Computed properties of SnCd2HgSe4 (I-4)

This crystal was modelled from SnHg3Se4 (I-42m) by replacing 66.7% of the Hg by Cd in an ordered pattern.

Method
The geometry is from HSE06 (VASP, 450 eV cutoff) under symmetry constraints. Values from r2SCAN (VASP) and the machine-learned potential PET-MAD-S 1.6 follow a separate relaxation.

Computing times, on virtual CPUs of a shared AMD EPYC server
Method | k-points | One run
HSE06 (VASP) | 3×3×3 | 4.9 min on 12 CPUs
r2SCAN (VASP) | 6×6×6 | 4.8 min on 2 CPUs
SCAN (VASP) | 6×6×6 | 11 min on 1 CPU
CAM-B3LYP (VASP) | 3×3×3 | 5.8 min on 8 CPUs
PET-MAD-S 1.6 | n/a | under 1 s on 1 CPU
One run is the wall time to compute the 8-atom cell from scratch, at fixed geometry with those k-points, plus any analysis of its bands, orbitals and charges, which differs between methods. Semilocal runs correct the energies, forces and stresses of HSE06 (VASP) for a coarse k-mesh, and a single run's time leaves them out.

Spin-orbit coupling is left out of the properties listed below, though the crystal holds Hg. The HSE06 k-mesh is coarse, which can put its gap about 0.05 eV off.

Structure
data_SnCd2HgSe4
_symmetry_space_group_name_H-M 'I-4'
_symmetry_Int_Tables_number 82
_cell_length_a 6.319
_cell_length_b 6.319
_cell_length_c 12.572
_cell_angle_alpha 90
_cell_angle_beta 90
_cell_angle_gamma 90
loop_
_atom_site_label
_atom_site_fract_x
_atom_site_fract_y
_atom_site_fract_z
Se1 0.2661 0.264 0.3687
Sn1 0 0 0.5
Cd1 0 0 0
Cd2 0.5 0 0.25
Hg1 0 0.5 0.25

Cd has 4 Se at 2.67 to 2.68 Å; Sn has 4 Se at 2.89 Å; Hg has 4 Se at 2.70 Å.

Properties
Property | HSE06 | r2SCAN | PET-MAD-S 1.6
Band gap (eV) | 1.08 | 0.63 | n/a
Formation energy (eV/atom) | −0.459 | −0.442 | −0.446
Volume per atom (Å³) | 31.37 | 31.30 | 31.29
Harmonic-mean electron mass (m_e) | n/a | 0.304 | n/a
Harmonic-mean hole mass (m_e) | n/a | 0.73 | n/a

In HSE06 the gap is indirect. CAM-B3LYP typically makes a semiconductor's gap 2.5 eV too wide. The hybrid CAM-B3LYP in the program VASP disagrees on the band gap, giving 3.50 eV. HLE16 in the program VASP disagrees on the harmonic-mean hole mass, giving 1.13 m_e.

Stability
At 0 K, PET-MAD-S 1.6 finds it unstable against strain.